Magnetic moments of Fe21Pb2Ge6 (Fm-3m)

The starting structure is that of Ni21In2P6 (Fm-3m), with Ni replaced by Fe, In replaced by Pb, and P replaced by Ge.

VASP relaxed the atoms and the lattice in PBE, with PBE PAW potentials (Fe_pv, Ge_d, Pb_d), a 520 eV cutoff, Gaussian smearing of 0.1 eV and 4×4×4 k-points along the computed cell's own vectors. The spins are collinear and spin–orbit coupling is left out, so no moment has an orbital part. An atom's moment is the part within a sphere round it, so the atoms' moments needn't add up to the cell's. In a test, such moments on V to Ni lay typically 0.2 to 0.4 μB from measured ordered moments.

Computing times, on virtual CPUs of a shared Intel Xeon server
Method | k-points | Work | Runs | Total CPU time
PBE (VASP) | 4×4×4 | 1 cell of 29 atoms, relaxed | 2 | 1.8 h
A total includes any relaxation, mostly from another method's geometry, and further runs for band edges, spin states, other properties or references, whose cells and meshes can differ.

A machine-learned potential finds that the relaxed structure, once disturbed, distorts and gains about 59 meV per atom or more. The PBE formation energy is against the pure elements, each relaxed by the same method, and has no fitted corrections. In a test on known compounds, such values lay typically 0.05 eV per atom from measured enthalpies, and over 0.18 in one case of ten.

Property | Method and value
Net spin moment of the 29-atom cell | PBE gives 48.71 μB
Formation energy | PBE gives 0.222 eV/atom
Volume | PBE gives 13.96 Å³ per atom

In PBE the state given has parallel spins, and no gap or one of under 0.1 eV. Its spins started with sizes of 3 μB on Fe. The crystal was relaxed from a start with parallel spins. No other order was tried, so the true one is left open. The relaxation kept the symmetry of the atoms and their starting spins. Any distortions of under 0.02 Å were then averaged out.

As the formation energy is positive, the crystal is unstable against its elements in this method.

The crystal is cubic, Fm-3m (No. 225), with a = 11.744 Å. These and the sites are of the conventional cell, and the computed one has 29 atoms.

Element | Site | Position | Spin moment in PBE (μB)
Fe | 32f | 0.1182, 0.1182, 0.3818 | 2.12
Fe | 48h | 0, 0.1794, 0.1794 | 2.53
Fe | 4a | 0, 0, 0 | 3.02
Ge | 24e | 0, 0, 0.2687 | −0.12
Pb | 8c | 1/4, 1/4, 1/4 | −0.07